Relaxed structures: CsPbF3

In CsPbF3, every Pb atom was replaced by Cd, Sn or Hg. Each began in the structure of CsPbF3, and the atoms and the lattice relaxed within its symmetry.

CsPbF3 (Pm-3m), unstable to distortion according to a learned potential, relaxed in PBE:
{"group": "Pm-3m", "cell": {"a": 4.906}, "sites": [["Cs", "1b", 0.5, 0.5, 0.5], ["F", "3d", 0, 0, 0.5], ["Pb", "1a", 0, 0, 0]]}

CsSnF3 (Pm-3m), unstable to distortion according to a learned potential, relaxed in PBE:
{"group": "Pm-3m", "cell": {"a": 4.807}, "sites": [["Cs", "1b", 0.5, 0.5, 0.5], ["F", "3d", 0, 0, 0.5], ["Sn", "1a", 0, 0, 0]]}

CsHgF3 (Pm-3m), held on the lattice of CsPbF3, relaxed in PBE:
{"group": "Pm-3m", "cell": {"a": 4.906}, "sites": [["Cs", "1b", 0.5, 0.5, 0.5], ["F", "3d", 0, 0, 0.5], ["Hg", "1a", 0, 0, 0]]}
